Crystal record: K2SiAsP (Ima2)

K2SiAsP was built from K2SiP2 (Ibam) by replacing 50% of the P by As in an ordered pattern.

The geometry is from r2SCAN (VASP, 450 eV cutoff) under symmetry constraints. Single-point runs followed with the hybrid HSE06 (VASP). Values from PBEsol (GPAW) and the machine-learned potential MACE-MPA-0+D3(BJ) follow a separate relaxation.

Computing times, on virtual CPUs of a shared Intel Xeon server
Method | k-points | One run
r2SCAN (VASP) | 5×5×5 | not given
r2SCAN (GPAW) | 5×5×5 | 14 min on 8 CPUs
PBEsol (GPAW) | 5×5×5 | 4.1 min on 2 CPUs
revTPSS (VASP) | 5×5×5 | not given
HSE06 (VASP) | 3×3×3 | not given
DD-RSH-CAM (VASP) | 3×3×3 | not given
MACE-MPA-0+D3(BJ) | n/a | under 1 s on 1 CPU
One run is the wall time to compute the 10-atom cell from scratch, at fixed geometry with those k-points, plus any analysis of its bands, orbitals and charges, which differs between methods. One run of DD-RSH-CAM (VASP) leaves out the run for its permittivity.

The formation energy's elemental references include orthorhombic P.

The crystal is orthorhombic (Ima2). Its primitive cell in POSCAR format:
K2SiAsP
1.0
-3.4727 6.5794 3.1092
3.4727 -6.5794 3.1092
3.4727 6.5794 -3.1092
Si P As K
2 2 2 4
Direct
0.75 0.7533 0.0033
0.25 0.2533 0.0033
0.5933 0.6635 0.2568
0.9067 0.1635 0.0701
0.3976 0.3319 0.7295
0.1024 0.8319 0.9343
0.8524 0.664 0.5164
0.1424 0.3374 0.4798
0.6476 0.164 0.8115
0.3576 0.8374 0.195

At 0 K, PBEsol finds no imaginary vibration at the zone centre.

Band gap (eV): r2SCAN gives 1.41, HSE06 gives 1.84, PBEsol gives 1.04
Formation energy (eV/atom): r2SCAN gives −0.596, PBEsol gives −0.470, MACE-MPA-0+D3(BJ) gives −0.488
Volume per atom (Å³): r2SCAN gives 28.42, PBEsol gives 27.74, MACE-MPA-0+D3(BJ) gives 27.39
Bulk modulus (GPa): r2SCAN gives 25, PBEsol gives 25, MACE-MPA-0+D3(BJ) gives 32
Harmonic-mean electron mass (m_e): r2SCAN gives 0.777, PBEsol gives 0.766
Harmonic-mean hole mass (m_e): r2SCAN gives 0.93, PBEsol gives 0.84

In r2SCAN the gap is indirect; the valence edge is mainly As p and P p.